Relaxed structures: WMo3S6Se2

Shear strain was applied to WMo3S6Se2 between [100] and [001]. The strain is the decrease of the right angle between them, in hundredths of a radian. Indices refer to the conventional cell of the ordered crystal (Pmm2). Only the atoms relaxed in the strained cells.

WMo3S6Se2 (Pmm2), relaxed in vdW-DF-cx (SIESTA):
{"group": "Pmm2", "cell": {"a": 3.197, "b": 12.485, "c": 5.531}, "sites": [["Mo", "1a", 0, 0, 0.8398], ["Mo", "1c", 0.5, 0, 0.328], ["Mo", "1d", 0.5, 0.5, 0.6669], ["S", "2g", 0, 0.126, 0.1674], ["S", "2g", 0, 0.3744, 0.8336], ["S", "2h", 0.5, 0.3742, 0.332], ["Se", "2h", 0.5, 0.138, 0.6669], ["W", "1b", 0, 0.5, 0.1654]]}

WMo3S6Se2 (Pmm2), +1.2% shear strain between [100] and [001], relaxed in r2SCAN+D3(BJ) (VASP):
{"group": "Pm", "cell": {"a": 3.201, "b": 12.556, "c": 5.542, "beta": 90.69}, "sites": [["Mo", "1a", 0.001, 0, 0.1605], ["Mo", "1a", 0.5004, 0, 0.6714], ["Mo", "1b", 0.4992, 0.5, 0.333], ["S", "2c", 0.0016, 0.1235, 0.8323], ["S", "2c", 0.4979, 0.3768, 0.6682], ["S", "2c", 0.9983, 0.3768, 0.1663], ["Se", "2c", 0.5023, 0.1341, 0.3332], ["W", "1b", 0.9991, 0.5, 0.835]]}

WMo3S6Se2 (Pmm2), +1.2% shear strain between [100] and [001], relaxed in PBE+D3(BJ) (GPAW):
{"group": "Pm", "cell": {"a": 3.18, "b": 12.283, "c": 5.505, "beta": 90.69}, "sites": [["Mo", "1a", 0.0007, 0, 0.1607], ["Mo", "1a", 0.5, 0, 0.6712], ["Mo", "1b", 0.4996, 0.5, 0.3333], ["S", "2c", 0.0013, 0.1274, 0.8322], ["S", "2c", 0.4982, 0.3728, 0.668], ["S", "2c", 0.9985, 0.373, 0.1667], ["Se", "2c", 0.5021, 0.1383, 0.3332], ["W", "1b", 0.9996, 0.5, 0.8347]]}

WMo3S6Se2 (Pmm2), +1.2% shear strain between [100] and [001], relaxed in vdW-DF-cx (SIESTA):
{"group": "Pm", "cell": {"a": 3.198, "b": 12.485, "c": 5.532, "beta": 90.69}, "sites": [["Mo", "1a", 0.0006, 0, 0.1604], ["Mo", "1a", 0.4999, 0, 0.6722], ["Mo", "1b", 0.4997, 0.5, 0.3329], ["S", "2c", 0.0013, 0.126, 0.8328], ["S", "2c", 0.4983, 0.3742, 0.6678], ["S", "2c", 0.9986, 0.3744, 0.1662], ["Se", "2c", 0.5019, 0.138, 0.3332], ["W", "1b", 0.9997, 0.5, 0.8344]]}

WMo3S6Se2 (Pmm2), +2.4% shear strain between [100] and [001], relaxed in r2SCAN+D3(BJ) (VASP):
{"group": "Pm", "cell": {"a": 3.202, "b": 12.556, "c": 5.543, "beta": 91.38}, "sites": [["Mo", "1a", 0.0016, 0, 0.1606], ["Mo", "1a", 0.5004, 0, 0.6714], ["Mo", "1b", 0.4989, 0.5, 0.333], ["S", "2c", 0.0028, 0.1235, 0.8324], ["S", "2c", 0.4962, 0.3768, 0.6682], ["S", "2c", 0.997, 0.3768, 0.1662], ["Se", "2c", 0.5042, 0.1341, 0.3333], ["W", "1b", 0.9987, 0.5, 0.8349]]}

WMo3S6Se2 (Pmm2), +2.4% shear strain between [100] and [001], relaxed in PBE+D3(BJ) (GPAW):
{"group": "Pm", "cell": {"a": 3.18, "b": 12.283, "c": 5.505, "beta": 91.38}, "sites": [["Mo", "1a", 0.0013, 0, 0.1607], ["Mo", "1a", 0.5, 0, 0.6712], ["Mo", "1b", 0.4993, 0.5, 0.3333], ["S", "2c", 0.0027, 0.1273, 0.8322], ["S", "2c", 0.4963, 0.3728, 0.6679], ["S", "2c", 0.997, 0.373, 0.1667], ["Se", "2c", 0.5041, 0.1383, 0.3332], ["W", "1b", 0.9991, 0.5, 0.8347]]}

WMo3S6Se2 (Pmm2), +3.6% shear strain between [100] and [001], relaxed in r2SCAN+D3(BJ) (VASP):
{"group": "Pm", "cell": {"a": 3.202, "b": 12.556, "c": 5.543, "beta": 92.06}, "sites": [["Mo", "1a", 0.0023, 0, 0.1607], ["Mo", "1a", 0.5004, 0, 0.6715], ["Mo", "1b", 0.4985, 0.5, 0.3329], ["S", "2c", 0.0041, 0.1235, 0.8325], ["S", "2c", 0.4944, 0.3768, 0.668], ["S", "2c", 0.9956, 0.3768, 0.1661], ["Se", "2c", 0.5062, 0.1341, 0.3334], ["W", "1b", 0.9982, 0.5, 0.8348]]}

WMo3S6Se2 (Pmm2), +3.6% shear strain between [100] and [001], relaxed in PBE+D3(BJ) (GPAW):
{"group": "Pm", "cell": {"a": 3.181, "b": 12.283, "c": 5.506, "beta": 92.06}, "sites": [["Mo", "1a", 0.002, 0, 0.1608], ["Mo", "1a", 0.4999, 0, 0.6712], ["Mo", "1b", 0.4989, 0.5, 0.3333], ["S", "2c", 0.004, 0.1273, 0.8324], ["S", "2c", 0.4945, 0.3728, 0.6678], ["S", "2c", 0.9956, 0.373, 0.1666], ["Se", "2c", 0.5062, 0.1383, 0.3333], ["W", "1b", 0.9987, 0.5, 0.8347]]}

WMo3S6Se2 (Pmm2), +3.6% shear strain between [100] and [001], relaxed in vdW-DF-cx (SIESTA):
{"group": "Pm", "cell": {"a": 3.198, "b": 12.485, "c": 5.533, "beta": 92.06}, "sites": [["Mo", "1a", 0.0022, 0, 0.1603], ["Mo", "1a", 0.4999, 0, 0.672], ["Mo", "1b", 0.4989, 0.5, 0.3331], ["S", "2c", 0.004, 0.1259, 0.8327], ["S", "2c", 0.4945, 0.3742, 0.6679], ["S", "2c", 0.9955, 0.3745, 0.1663], ["Se", "2c", 0.5063, 0.1379, 0.3332], ["W", "1b", 0.9985, 0.5, 0.8346]]}
